Relaxed structures: TaWS2Se2

In TaWS2Se2, one Ta atom in 4 was replaced by V, Nb or Sb. All runs used one cell of 24 atoms, in which the atoms and the lattice relaxed.

TaWS2Se2 (P3m1), relaxed in r2SCAN+rVV10 (VASP):
{"group": "P3m1", "cell": {"a": 3.316, "c": 12.693}, "sites": [["S", "1a", 0, 0, 0.6279], ["S", "1c", "2/3", "1/3", 0.1233], ["Se", "1a", 0, 0, 0.8781], ["Se", "1c", "2/3", "1/3", 0.3804], ["Ta", "1a", 0, 0, 0.2442], ["W", "1c", "2/3", "1/3", 0.7461]]}

V substituting for Ta in TaWS2Se2 (P3m1), 1 in 4, spin-polarized, relaxed in PBE+D3(BJ) (VASP):
{"group": "P3m1", "cell": {"a": 6.548, "c": 12.324}, "sites": [["S", "1a", 0, 0, 0.3767], ["S", "1b", "1/3", "2/3", 0.8806], ["S", "3d", 0.0001, 0.5, 0.377], ["S", "3d", 0.3226, 0.1613, 0.8796], ["Se", "1a", 0, 0, 0.1161], ["Se", "1b", "1/3", "2/3", 0.617], ["Se", "3d", 0.3257, 0.1628, 0.6163], ["Se", "3d", 0.5, 0, 0.116], ["Ta", "3d", 0.5029, 0.0057, 0.757], ["V", "1a", 0, 0, 0.7558], ["W", "1b", "1/3", "2/3", 0.254], ["W", "3d", 0.3334, 0.1667, 0.2541]]}

Nb substituting for Ta in TaWS2Se2 (P3m1), 1 in 4, relaxed in PBE+D3(BJ) (VASP):
{"group": "P3m1", "cell": {"a": 6.578, "c": 12.344}, "sites": [["Nb", "1a", 0, 0, 0.7555], ["S", "1a", 0, 0, 0.3763], ["S", "1b", "1/3", "2/3", 0.8808], ["S", "3d", 0.0001, 0.5, 0.3763], ["S", "3d", 0.333, 0.1665, 0.882], ["Se", "1a", 0, 0, 0.1168], ["Se", "1b", "1/3", "2/3", 0.6161], ["Se", "3d", 0.0001, 0.5, 0.1167], ["Se", "3d", 0.3336, 0.1668, 0.6143], ["Ta", "3d", 0.5016, 0.0032, 0.7566], ["W", "1b", "1/3", "2/3", 0.2541], ["W", "3d", 0.3334, 0.1667, 0.2541]]}

Sb substituting for Ta in TaWS2Se2 (P3m1), 1 in 4, relaxed in PBE+D3(BJ) (VASP):
{"group": "P3m1", "cell": {"a": 6.651, "c": 12.424}, "sites": [["S", "1a", 0, 0, 0.3747], ["S", "1b", "1/3", "2/3", 0.8785], ["S", "3d", 0.0007, 0.5003, 0.3744], ["S", "3d", 0.3515, 0.1758, 0.8865], ["Sb", "1a", 0, 0, 0.7528], ["Se", "1a", 0, 0, 0.1185], ["Se", "1b", "1/3", "2/3", 0.622], ["Se", "3d", 0.0002, 0.5001, 0.1184], ["Se", "3d", 0.3589, 0.1795, 0.6089], ["Ta", "3d", 0.5061, 0.0123, 0.7577], ["W", "1b", "1/3", "2/3", 0.2538], ["W", "3d", 0.3333, 0.1667, 0.254]]}

Sb substituting for Ta in TaWS2Se2 (P3m1), 1 in 4, relaxed in r2SCAN+rVV10 (VASP):
{"group": "P3m1", "cell": {"a": 6.714, "c": 12.757}, "sites": [["S", "1a", 0, 0, 0.3705], ["S", "1b", "1/3", "2/3", 0.8754], ["S", "3d", 0.0007, 0.5003, 0.3702], ["S", "3d", 0.3458, 0.1729, 0.8808], ["Sb", "1a", 0, 0, 0.7434], ["Se", "1a", 0, 0, 0.1237], ["Se", "1b", "1/3", "2/3", 0.63], ["Se", "3d", 0.3613, 0.1807, 0.6134], ["Se", "3d", 0.5, 0, 0.1234], ["Ta", "3d", 0.5089, 0.0179, 0.7595], ["W", "1b", "1/3", "2/3", 0.2535], ["W", "3d", 0.3334, 0.1667, 0.2539]]}
